Relaxed structures: Cs2MgFeC6N6

In Cs2MgFeC6N6, one C atom in 12 was replaced by B, Al or Ga. All runs used one cell of 32 atoms, in which the atoms and the lattice relaxed.

Cs2MgFeC6N6 (Fm-3m), relaxed in HSE06:
{"group": "Fm-3m", "cell": {"a": 10.429}, "sites": [["C", "24e", 0, 0, 0.3186], ["Cs", "8c", 0.25, 0.25, 0.25], ["Fe", "4b", 0, 0, 0.5], ["Mg", "4a", 0, 0, 0], ["N", "24e", 0, 0, 0.2071]]}

Cs2MgFeC6N6 (Fm-3m), relaxed in r2SCAN:
{"group": "Fm-3m", "cell": {"a": 10.383}, "sites": [["C", "24e", 0, 0, 0.3192], ["Cs", "8c", 0.25, 0.25, 0.25], ["Fe", "4b", 0, 0, 0.5], ["Mg", "4a", 0, 0, 0], ["N", "24e", 0, 0, 0.2067]]}

Cs2MgFeC6N6 (Fm-3m), relaxed in r2SCAN+rVV10:
{"group": "Fm-3m", "cell": {"a": 10.337}, "sites": [["C", "24e", 0, 0, 0.319], ["Cs", "8c", 0.25, 0.25, 0.25], ["Fe", "4b", 0, 0, 0.5], ["Mg", "4a", 0, 0, 0], ["N", "24e", 0, 0, 0.2061]]}

B substituting for C in Cs2MgFeC6N6 (Fm-3m), 1 in 12, spin-polarized, relaxed in HSE06:
32
Lattice="-5.2808 0 5.2234 -5.2808 0 -5.2234 0 -10.4366 0" pbc="T T T"
C -5.303 -5.218 -3.329
N -5.327 0 -3.062
Cs -2.691 -7.814 -2.469
Cs -2.691 -2.623 -2.469
N -5.321 -5.218 -2.172
C -5.325 0 -1.898
C -5.315 -8.545 0
N -0.014 -8.27 0
N -5.291 -7.383 0
C -10.506 -7.112 0
Fe -10.42 -5.218 0
C -8.469 -5.218 0
N -7.313 -5.218 0
Mg -5.129 -5.218 0
N -3.09 -5.218 0
B -1.827 -5.218 0
C -10.506 -3.325 0
N -5.291 -3.053 0
N -0.014 -2.166 0
C -5.315 -1.891 0
N -8.391 0 0
C -7.227 0 0
Fe -5.318 0 0
C -3.41 0 0
N -2.244 0 0
Mg -0.019 0 0
C -5.325 0 1.898
N -5.321 -5.218 2.172
Cs -2.691 -7.814 2.469
Cs -2.691 -2.623 2.469
N -5.327 0 3.062
C -5.303 -5.218 3.329

B substituting for C in Cs2MgFeC6N6 (Fm-3m), 1 in 12, spin-polarized, relaxed in PBEsol:
32
Lattice="-5.2234 0 5.1736 -5.2234 0 -5.1736 0 -10.3417 0" pbc="T T T"
C -5.168 -5.171 -3.322
N -5.292 0 -3.035
Cs -2.642 -7.667 -2.459
Cs -2.642 -2.675 -2.459
N -5.211 -5.171 -2.148
C -5.285 0 -1.86
C -5.257 -8.487 0
N -0.054 -8.199 0
N -5.218 -7.314 0
C -10.419 -7.026 0
Fe -10.305 -5.171 0
C -8.413 -5.171 0
N -7.241 -5.171 0
Mg -5.102 -5.171 0
N -3.056 -5.171 0
B -1.77 -5.171 0
C -10.419 -3.315 0
N -5.218 -3.028 0
N -0.054 -2.143 0
C -5.257 -1.854 0
N -8.324 0 0
C -7.149 0 0
Fe -5.276 0 0
C -3.41 0 0
N -2.233 0 0
Mg -0.048 0 0
C -5.285 0 1.86
N -5.211 -5.171 2.148
Cs -2.642 -7.667 2.459
Cs -2.642 -2.675 2.459
N -5.292 0 3.035
C -5.168 -5.171 3.322

B substituting for C in Cs2MgFeC6N6 (Fm-3m), 1 in 12, spin-polarized, relaxed in r2SCAN:
32
Lattice="-5.2541 0 5.1995 -5.2541 0 -5.1995 0 -10.3904 0" pbc="T T T"
C -5.239 -5.195 -3.316
N -5.312 0 -3.051
Cs -2.669 -7.793 -2.488
Cs -2.669 -2.597 -2.488
N -5.261 -5.195 -2.153
C -5.308 0 -1.882
C -5.294 -8.514 0
N -0.032 -8.237 0
N -5.265 -7.347 0
C -10.46 -7.073 0
Fe -10.368 -5.195 0
C -8.433 -5.195 0
N -7.272 -5.195 0
Mg -5.111 -5.195 0
N -3.07 -5.195 0
B -1.8 -5.195 0
C -10.46 -3.317 0
N -5.265 -3.044 0
N -0.032 -2.153 0
C -5.294 -1.877 0
N -8.364 0 0
C -7.195 0 0
Fe -5.302 0 0
C -3.411 0 0
N -2.241 0 0
Mg -0.038 0 0
C -5.308 0 1.882
N -5.261 -5.195 2.153
Cs -2.669 -7.793 2.488
Cs -2.669 -2.597 2.488
N -5.312 0 3.051
C -5.239 -5.195 3.316

B substituting for C in Cs2MgFeC6N6 (Fm-3m), 1 in 12, spin-polarized, relaxed in r2SCAN+rVV10:
32
Lattice="-5.2307 0 5.1748 -5.2307 0 -5.1748 0 -10.3412 0" pbc="T T T"
C -5.212 -5.171 -3.298
N -5.296 0 -3.043
Cs -2.651 -7.759 -2.483
Cs -2.651 -2.582 -2.483
N -5.238 -5.171 -2.136
C -5.29 0 -1.875
C -5.273 -8.471 0
N -0.039 -8.205 0
N -5.239 -7.304 0
C -10.41 -7.042 0
Fe -10.312 -5.171 0
C -8.387 -5.171 0
N -7.226 -5.171 0
Mg -5.085 -5.171 0
N -3.054 -5.171 0
B -1.783 -5.171 0
C -10.41 -3.299 0
N -5.239 -3.037 0
N -0.039 -2.136 0
C -5.273 -1.87 0
N -8.34 0 0
C -7.171 0 0
Fe -5.284 0 0
C -3.4 0 0
N -2.23 0 0
Mg -0.046 0 0
C -5.29 0 1.875
N -5.238 -5.171 2.136
Cs -2.651 -7.759 2.483
Cs -2.651 -2.582 2.483
N -5.296 0 3.043
C -5.212 -5.171 3.298

Al substituting for C in Cs2MgFeC6N6 (Fm-3m), 1 in 12, spin-polarized, relaxed in HSE06:
32
Lattice="-5.2188 -0.0018 5.0166 -5.5098 0.0022 -5.3251 0.0002 -10.4638 0.0037" pbc="T T T"
N -5.493 -8.275 -5.292
N -5.459 -2.182 -5.262
C -5.655 -5.243 -3.464
N -5.566 -10.446 -3.161
Cs -3.095 -7.988 -2.754
Cs -3.067 -2.437 -2.764
Cs -8.175 -7.975 -2.747
Cs -8.115 -2.512 -2.725
N -5.95 -5.254 -2.336
C -5.485 -10.449 -2
N -3.453 -5.165 -0.887
Al -1.755 -5.213 -0.581
C -10.573 -7.117 -0.285
Fe -10.391 -5.232 -0.27
C -10.552 -3.345 -0.263
N -8.508 -10.44 -0.224
C -7.344 -10.442 -0.154
Mg -5.396 -5.222 -0.176
Fe -5.431 -10.456 -0.115
C -5.431 -8.559 -0.093
N -5.445 -7.397 -0.085
N -5.525 -3.048 -0.12
C -5.473 -1.888 -0.117
C -3.505 -0.007 -0.075
Mg -0.068 -10.463 0.028
N -2.341 -0.011 -0.001
C -8.568 -5.243 0.124
N -7.443 -5.251 0.421
C -5.387 -0.006 1.771
N -4.699 -5.208 1.988
N -5.309 -0.018 2.931
C -4.718 -5.22 3.157

Al substituting for C in Cs2MgFeC6N6 (Fm-3m), 1 in 12, spin-polarized, relaxed in PBEsol:
32
Lattice="-5.0762 0.0011 4.9223 -5.4638 -0.017 -5.3338 -0.015 -10.3702 -0.0182" pbc="T T T"
N -5.487 -8.211 -5.282
N -5.467 -2.174 -5.26
C -5.594 -5.196 -3.498
N -5.578 -10.372 -3.196
Cs -3.139 -7.945 -2.804
Cs -8.004 -2.48 -2.799
Cs -3.15 -2.454 -2.801
N -5.866 -5.195 -2.349
C -5.459 -10.371 -2.025
N -3.357 -5.19 -1.101
Al -1.664 -5.194 -0.809
C -10.402 -7.039 -0.366
Fe -10.19 -5.192 -0.358
C -10.394 -3.345 -0.355
N -8.417 -10.374 -0.321
C -7.242 -10.372 -0.227
Fe -5.374 -10.374 -0.181
C -5.362 -8.514 -0.156
Mg -5.234 -5.19 -0.223
N -5.351 -3.039 -0.152
C -5.359 -1.865 -0.151
C -3.498 -10.374 -0.134
N -5.342 -7.34 -0.137
N -2.324 -10.368 -0.036
Mg -0.11 -10.361 0.015
C -8.394 -5.195 0.059
N -7.27 -5.194 0.412
C -5.301 -10.371 1.67
N -4.556 -5.178 1.921
Cs -2.575 -7.905 2.47
N -5.183 -10.361 2.839
C -4.562 -5.174 3.106

Al substituting for C in Cs2MgFeC6N6 (Fm-3m), 1 in 12, spin-polarized, relaxed in r2SCAN:
32
Lattice="-5.138 -0.0034 4.959 -5.4812 0.0005 -5.323 -0.003 -10.428 0.0038" pbc="T T T"
N -5.48 -8.247 -5.277
N -5.469 -2.177 -5.257
C -5.633 -5.226 -3.46
N -5.558 -10.413 -3.179
Cs -3.091 -7.996 -2.781
Cs -8.082 -7.95 -2.796
Cs -8.032 -2.497 -2.762
Cs -3.052 -2.4 -2.779
N -5.936 -5.236 -2.327
C -5.459 -10.413 -2.014
N -3.399 -5.186 -0.976
Al -1.701 -5.203 -0.683
N -8.457 -10.418 -0.288
C -10.464 -7.085 -0.323
Fe -10.268 -5.216 -0.305
C -10.458 -3.346 -0.306
C -7.289 -10.415 -0.2
Mg -5.319 -5.207 -0.19
Fe -5.397 -10.421 -0.149
C -5.393 -8.537 -0.12
N -5.394 -7.37 -0.101
N -5.437 -3.043 -0.147
C -5.413 -1.877 -0.149
C -3.489 -0.001 -0.103
Mg -0.088 -10.427 0.024
N -2.321 -0.003 -0.014
C -8.456 -5.217 0.132
N -7.341 -5.215 0.488
C -5.34 -0.006 1.719
N -4.595 -5.192 1.954
N -5.244 -0.015 2.882
C -4.615 -5.203 3.131

Al substituting for C in Cs2MgFeC6N6 (Fm-3m), 1 in 12, spin-polarized, relaxed in r2SCAN+rVV10:
32
Lattice="-5.0938 -0.0021 4.9264 -5.4193 0.0022 -5.2725 -0.0001 -10.3875 0.004" pbc="T T T"
N -5.417 -8.214 -5.232
N -5.43 -2.164 -5.224
C -5.606 -5.195 -3.414
N -5.511 -10.376 -3.17
Cs -3.051 -7.997 -2.751
Cs -7.978 -7.915 -2.786
Cs -7.963 -2.457 -2.769
Cs -3.003 -2.357 -2.735
N -5.944 -5.201 -2.291
C -5.412 -10.378 -2.007
N -3.363 -5.198 -0.987
Al -1.659 -5.196 -0.719
N -8.401 -10.386 -0.292
C -10.342 -7.053 -0.301
Fe -10.136 -5.19 -0.276
C -10.349 -3.328 -0.293
C -7.234 -10.384 -0.205
Fe -5.352 -10.382 -0.154
Mg -5.266 -5.189 -0.169
C -3.46 -10.378 -0.106
C -5.364 -8.502 -0.125
N -5.378 -7.336 -0.1
N -5.369 -3.041 -0.125
C -5.357 -1.874 -0.142
N -2.293 -10.376 -0.021
Mg -0.094 -10.385 0.011
C -8.346 -5.183 0.236
N -7.247 -5.179 0.645
C -5.302 -0.003 1.701
N -4.451 -5.182 1.941
N -5.208 -0.012 2.863
C -4.491 -5.186 3.118

Ga substituting for C in Cs2MgFeC6N6 (Fm-3m), 1 in 12, spin-polarized, relaxed in HSE06:
32
Lattice="-5.5238 0 5.1943 -5.5238 0 -5.1943 0 -10.4321 0" pbc="T T T"
C -5.312 -5.216 -3.316
N -5.561 0 -3.062
Cs -2.965 -7.924 -2.684
Cs -2.965 -2.508 -2.684
N -5.462 -5.216 -2.162
C -5.562 0 -1.897
C -5.611 -8.543 0
N -10.947 -8.27 0
N -5.692 -7.385 0
C -10.827 -7.109 0
Fe -10.69 -5.216 0
C -8.841 -5.216 0
N -7.681 -5.216 0
Mg -5.603 -5.216 0
N -3.569 -5.216 0
Ga -1.822 -5.216 0
C -10.827 -3.323 0
N -5.692 -3.047 0
N -10.947 -2.162 0
C -5.611 -1.889 0
N -8.656 0 0
C -7.487 0 0
Fe -5.559 0 0
C -3.611 0 0
N -2.442 0 0
Mg -0.041 0 0
C -5.562 0 1.897
N -5.462 -5.216 2.162
Cs -2.965 -7.924 2.684
Cs -2.965 -2.508 2.684
N -5.561 0 3.062
C -5.312 -5.216 3.316

Ga substituting for C in Cs2MgFeC6N6 (Fm-3m), 1 in 12, spin-polarized, relaxed in r2SCAN:
32
Lattice="-5.4908 0 5.1718 -5.4908 0 -5.1718 0 -10.3864 0" pbc="T T T"
C -5.284 -5.193 -3.305
N -5.527 0 -3.05
Cs -2.91 -7.888 -2.676
Cs -2.91 -2.499 -2.676
N -5.428 -5.193 -2.144
C -5.529 0 -1.88
C -5.581 -8.511 0
N -10.898 -8.238 0
N -5.665 -7.349 0
C -10.778 -7.071 0
Fe -10.636 -5.193 0
C -8.797 -5.193 0
N -7.632 -5.193 0
Mg -5.576 -5.193 0
N -3.554 -5.193 0
Ga -1.818 -5.193 0
C -10.778 -3.316 0
N -5.665 -3.038 0
N -10.898 -2.149 0
C -5.581 -1.875 0
N -8.618 0 0
C -7.443 0 0
Fe -5.531 0 0
C -3.6 0 0
N -2.425 0 0
Mg -0.034 0 0
C -5.529 0 1.88
N -5.428 -5.193 2.144
Cs -2.91 -7.888 2.676
Cs -2.91 -2.499 2.676
N -5.527 0 3.05
C -5.284 -5.193 3.305

Ga substituting for C in Cs2MgFeC6N6 (Fm-3m), 1 in 12, spin-polarized, relaxed in r2SCAN+rVV10:
32
Lattice="-5.4602 0 5.1493 -5.4602 0 -5.1493 0 -10.3387 0" pbc="T T T"
C -5.261 -5.169 -3.288
N -5.493 0 -3.042
Cs -2.875 -7.85 -2.667
Cs -2.875 -2.488 -2.667
N -5.411 -5.169 -2.128
C -5.495 0 -1.873
C -5.551 -8.47 0
N -10.843 -8.207 0
N -5.641 -7.308 0
C -10.721 -7.04 0
Fe -10.58 -5.169 0
C -8.751 -5.169 0
N -7.587 -5.169 0
Mg -5.552 -5.169 0
N -3.546 -5.169 0
Ga -1.814 -5.169 0
C -10.721 -3.298 0
N -5.641 -3.03 0
N -10.843 -2.132 0
C -5.551 -1.868 0
N -8.581 0 0
C -7.406 0 0
Fe -5.497 0 0
C -3.572 0 0
N -2.397 0 0
Mg -0.033 0 0
C -5.495 0 1.873
N -5.411 -5.169 2.128
Cs -2.875 -7.85 2.667
Cs -2.875 -2.488 2.667
N -5.493 0 3.042
C -5.261 -5.169 3.288
